Relaxed structures: PbSnI4

In PbSnI4, every I atom was replaced by Cl or Br. Each began in the structure of PbSnI4, and the atoms and the lattice relaxed within its symmetry.

PbSnI4 (R-3m), relaxed in rev-vdW-DF2 (VASP):
{"group": "R-3m", "cell": {"a": 4.526, "c": 42.281}, "sites": [["I", "6c", 0, 0, 0.1227], ["I", "6c", 0, 0, 0.2878], ["Pb", "3a", 0, 0, 0], ["Sn", "3b", 0, 0, 0.5]]}

PbSnI4 (R-3m), relaxed in r2SCAN+rVV10 (VASP):
{"group": "R-3m", "cell": {"a": 4.514, "c": 42.454}, "sites": [["I", "6c", 0, 0, 0.1234], ["I", "6c", 0, 0, 0.2885], ["Pb", "3a", 0, 0, 0], ["Sn", "3b", 0, 0, 0.5]]}

PbSnI4 (R-3m), relaxed in LDA (SIESTA):
{"group": "R-3m", "cell": {"a": 4.423, "c": 40.828}, "sites": [["I", "6c", 0, 0, 0.1212], ["I", "6c", 0, 0, 0.2863], ["Pb", "3a", 0, 0, 0], ["Sn", "3b", 0, 0, 0.5]]}

PbSnCl4 (R-3m), unstable to distortion according to a learned potential, relaxed in rev-vdW-DF2 (VASP):
{"group": "R-3m", "cell": {"a": 4.332, "c": 33.26}, "sites": [["Cl", "6c", 0, 0, 0.1234], ["Cl", "6c", 0, 0, 0.2883], ["Pb", "3a", 0, 0, 0], ["Sn", "3b", 0, 0, 0.5]]}

PbSnCl4 (R-3m), unstable to distortion according to a learned potential, relaxed in r2SCAN+rVV10 (VASP):
{"group": "R-3m", "cell": {"a": 4.322, "c": 32.727}, "sites": [["Cl", "6c", 0, 0, 0.1237], ["Cl", "6c", 0, 0, 0.2886], ["Pb", "3a", 0, 0, 0], ["Sn", "3b", 0, 0, 0.5]]}

PbSnBr4 (R-3m), relaxed in r2SCAN+rVV10 (VASP):
{"group": "R-3m", "cell": {"a": 4.349, "c": 37.72}, "sites": [["Br", "6c", 0, 0, 0.1233], ["Br", "6c", 0, 0, 0.2885], ["Pb", "3a", 0, 0, 0], ["Sn", "3b", 0, 0, 0.5]]}

PbSnBr4 (R-3m), relaxed in LDA (SIESTA):
{"group": "R-3m", "cell": {"a": 4.292, "c": 35.905}, "sites": [["Br", "6c", 0, 0, 0.1209], ["Br", "6c", 0, 0, 0.2859], ["Pb", "3a", 0, 0, 0], ["Sn", "3b", 0, 0, 0.5]]}
